Relaxed structures: Y3Sc2InN6

Films of Y3Sc2InN6 with (100) faces were cut to different thicknesses. Each has the bulk's composition, and bare surfaces. Indices refer to the conventional cell of the ordered crystal (C2/m). The in-plane lattice was held at the bulk's, and all atoms relaxed.

Y3Sc2InN6 (C2/m), relaxed in r2SCAN:
{"group": "C2/m", "cell": {"a": 10.572, "b": 4.761, "c": 6.682, "beta": 108.41}, "sites": [["In", "2d", 0, 0.5, 0.5], ["N", "2a", 0, 0, 0], ["N", "2c", 0, 0, 0.5], ["N", "4i", 0.1717, 0.5, 0.3446], ["N", "4i", 0.1726, 0.5, 0.8287], ["Sc", "4i", 0.1714, 0, 0.3399], ["Y", "2b", 0, 0.5, 0], ["Y", "4i", 0.1642, 0, 0.8262]]}

Y3Sc2InN6 (C2/m), relaxed in r2SCAN+D3(BJ):
{"group": "C2/m", "cell": {"a": 10.533, "b": 4.744, "c": 6.658, "beta": 108.4}, "sites": [["In", "2d", 0, 0.5, 0.5], ["N", "2a", 0, 0, 0], ["N", "2c", 0, 0, 0.5], ["N", "4i", 0.1715, 0.5, 0.3445], ["N", "4i", 0.1727, 0.5, 0.8287], ["Sc", "4i", 0.171, 0, 0.3396], ["Y", "2b", 0, 0.5, 0], ["Y", "4i", 0.1645, 0, 0.8264]]}

The (100) surface of Y3Sc2InN6 (C2/m), 5.0 Å film, relaxed in r2SCAN:
12
Lattice="4.7616 0 0 0 6.6826 0 0 0 16.4563" pbc="T T F"
Y 2.381 0.034 6.489
N 0 0.021 6.596
N 0 3.317 6.642
Sc 2.381 3.303 6.836
In 0 1.67 8.228
N 2.381 1.67 8.228
Y 0 5.012 8.228
N 2.381 5.012 8.228
Sc 2.381 0.038 9.62
N 0 0.023 9.814
N 0 3.32 9.86
Y 2.381 3.307 9.967

The (100) surface of Y3Sc2InN6 (C2/m), 5.0 Å film, relaxed in PBEsol:
12
Lattice="4.7285 0 0 0 6.6365 0 0 0 16.4563" pbc="T T F"
Y 2.364 0.037 6.517
N 0 0.011 6.603
N 0 3.3 6.639
Sc 2.364 3.284 6.826
In 0 1.659 8.228
N 2.364 1.659 8.228
Y 0 4.977 8.228
N 2.364 4.977 8.228
Sc 2.364 0.034 9.63
N 0 0.018 9.817
N 0 3.306 9.853
Y 2.364 3.28 9.939

The (100) surface of Y3Sc2InN6 (C2/m), 5.0 Å film, relaxed in r2SCAN+D3(BJ):
12
Lattice="4.7438 0 0 0 6.6583 0 0 0 16.4563" pbc="T T F"
Y 2.372 0.041 6.486
N 0 0.01 6.592
N 0 3.297 6.639
Sc 2.372 3.295 6.835
In 0 1.664 8.228
N 2.372 1.664 8.228
Y 0 4.993 8.228
N 2.372 4.993 8.228
Sc 2.372 0.033 9.621
N 0 0.031 9.817
N 0 3.318 9.864
Y 2.372 3.288 9.97

The (100) surface of Y3Sc2InN6 (C2/m), 10.0 Å film, relaxed in r2SCAN:
24
Lattice="4.7616 0 0 0 6.6826 0 0 0 21.4423" pbc="T T F"
Y 2.381 6.625 6.536
N 0 6.564 6.595
N 0 3.215 6.651
Sc 2.381 3.204 6.779
N 2.381 4.87 8.003
In 0 1.538 8.053
N 2.381 1.586 8.107
Y 0 4.936 8.089
Y 2.381 3.282 9.922
Sc 2.381 0.03 10.011
N 0 0.08 9.966
N 0 3.278 10.1
N 2.381 5.074 11.342
Sc 0 1.64 11.431
N 2.381 1.589 11.476
Y 0 5.071 11.521
N 0 0.084 13.335
In 2.381 0.132 13.389
Y 2.381 3.417 13.353
N 0 3.482 13.439
Sc 0 5.148 14.663
N 2.381 1.788 14.848
N 2.381 5.138 14.791
Y 0 1.727 14.906

The (100) surface of Y3Sc2InN6 (C2/m), 10.0 Å film, relaxed in PBEsol:
24
Lattice="4.7285 0 0 0 6.6365 0 0 0 21.4423" pbc="T T F"
N 0 6.537 6.618
Y 2.364 6.608 6.564
N 0 3.229 6.668
Sc 2.364 3.215 6.801
N 2.364 4.87 8.035
In 0 1.558 8.08
N 2.364 1.599 8.122
Y 0 4.93 8.122
Y 2.364 3.262 9.921
Sc 2.364 0.025 10.007
N 0 0.073 9.979
N 0 3.259 10.103
N 2.364 5.035 11.339
Sc 0 1.633 11.436
N 2.364 1.585 11.464
Y 0 5.032 11.521
N 0 0.059 13.321
Y 2.364 3.365 13.321
In 2.364 0.1 13.362
N 0 3.425 13.408
Sc 0 5.08 14.642
N 2.364 1.758 14.824
N 2.364 5.065 14.775
Y 0 1.686 14.879

The (100) surface of Y3Sc2InN6 (C2/m), 10.0 Å film, relaxed in r2SCAN+D3(BJ):
24
Lattice="4.7438 0 0 0 6.6583 0 0 0 21.4423" pbc="T T F"
Y 2.372 6.619 6.54
N 0 6.559 6.603
N 0 3.221 6.654
Sc 2.372 3.212 6.787
N 2.372 4.873 8.021
In 0 1.553 8.07
N 2.372 1.595 8.116
Y 0 4.937 8.102
Y 2.372 3.273 9.921
Sc 2.372 0.029 10.006
N 0 0.078 9.968
N 0 3.264 10.094
N 2.372 5.058 11.349
Sc 0 1.635 11.436
N 2.372 1.586 11.474
Y 0 5.049 11.521
N 0 0.069 13.327
Y 2.372 3.385 13.34
In 2.372 0.111 13.373
N 0 3.449 13.421
Sc 0 5.11 14.655
N 2.372 1.763 14.84
N 2.372 5.1 14.788
Y 0 1.703 14.902

The (100) surface of Y3Sc2InN6 (C2/m), 15.0 Å film, relaxed in r2SCAN:
36
Lattice="4.7616 0 0 0 6.6826 0 0 0 26.4283" pbc="T T F"
Y 2.381 0.002 6.528
N 0 3.275 6.624
N 0 6.632 6.594
Sc 2.381 3.263 6.767
N 2.381 4.928 8.031
In 0 1.61 8.072
N 2.381 1.635 8.109
Y 0 4.993 8.087
N 0 0.067 9.943
Y 2.381 3.296 9.88
Sc 2.381 0.042 9.974
N 0 3.263 10.005
N 2.381 5.061 11.439
N 2.381 1.605 11.482
Sc 0 1.66 11.475
Y 0 5.051 11.547
N 0 3.341 13.214
Y 2.381 3.341 13.214
N 0 6.682 13.214
In 2.381 6.682 13.214
Y 0 1.63 14.882
N 2.381 5.076 14.946
N 2.381 1.62 14.989
Sc 0 5.022 14.953
N 0 3.418 16.423
Y 2.381 3.385 16.548
N 0 6.614 16.485
Sc 2.381 6.639 16.455
Y 0 1.688 18.341
N 2.381 5.046 18.319
N 2.381 1.754 18.398
In 0 5.071 18.357
Sc 2.381 3.418 19.662
N 0 0.049 19.834
N 0 3.406 19.804
Y 2.381 6.679 19.901

The (100) surface of Y3Sc2InN6 (C2/m), 15.0 Å film, relaxed in PBEsol:
36
Lattice="4.7285 0 0 0 6.6365 0 0 0 26.4283" pbc="T T F"
Y 2.364 0.014 6.568
N 0 6.587 6.627
N 0 3.275 6.655
Sc 2.364 3.257 6.802
In 0 1.613 8.107
N 2.364 1.633 8.137
N 2.364 4.912 8.071
Y 0 4.971 8.132
Y 2.364 3.274 9.9
Sc 2.364 0.036 9.986
N 0 0.062 9.969
N 0 3.247 10.028
N 2.364 5.019 11.441
N 2.364 1.601 11.488
Sc 0 1.65 11.492
Y 0 5.015 11.556
N 0 3.318 13.214
Y 2.364 3.318 13.214
N 0 6.636 13.214
In 2.364 6.636 13.214
Y 0 1.62 14.872
Sc 0 4.985 14.936
N 2.364 5.034 14.941
N 2.364 1.616 14.987
N 0 3.388 16.4
Sc 2.364 6.599 16.442
Y 2.364 3.361 16.528
N 0 6.573 16.46
Y 0 1.664 18.296
In 0 5.022 18.321
N 2.364 5.002 18.291
N 2.364 1.723 18.357
Sc 2.364 3.378 19.626
N 0 0.048 19.801
N 0 3.36 19.773
Y 2.364 6.621 19.86

The (100) surface of Y3Sc2InN6 (C2/m), 15.0 Å film, relaxed in r2SCAN+D3(BJ):
36
Lattice="4.7438 0 0 0 6.6583 0 0 0 26.4283" pbc="T T F"
Y 2.372 0.006 6.538
N 0 3.267 6.637
N 0 6.611 6.607
Sc 2.372 3.256 6.782
In 0 1.608 8.093
N 2.372 1.629 8.126
N 2.372 4.917 8.052
Y 0 4.98 8.107
Y 2.372 3.282 9.891
Sc 2.372 0.039 9.977
N 0 0.065 9.951
N 0 3.249 10.012
N 2.372 5.041 11.444
N 2.372 1.598 11.49
Sc 0 1.651 11.486
Y 0 5.031 11.551
N 0 3.328 13.214
Y 2.372 3.328 13.214
N 0 6.658 13.214
In 2.372 6.658 13.214
Y 0 1.626 14.877
Sc 0 5.006 14.942
N 2.372 5.059 14.938
N 2.372 1.616 14.984
N 0 3.408 16.416
Y 2.372 3.375 16.538
N 0 6.592 16.477
Sc 2.372 6.618 16.452
Y 0 1.677 18.322
In 0 5.049 18.335
N 2.372 5.028 18.303
N 2.372 1.74 18.376
Sc 2.372 3.401 19.646
N 0 0.046 19.821
N 0 3.39 19.791
Y 2.372 6.651 19.891
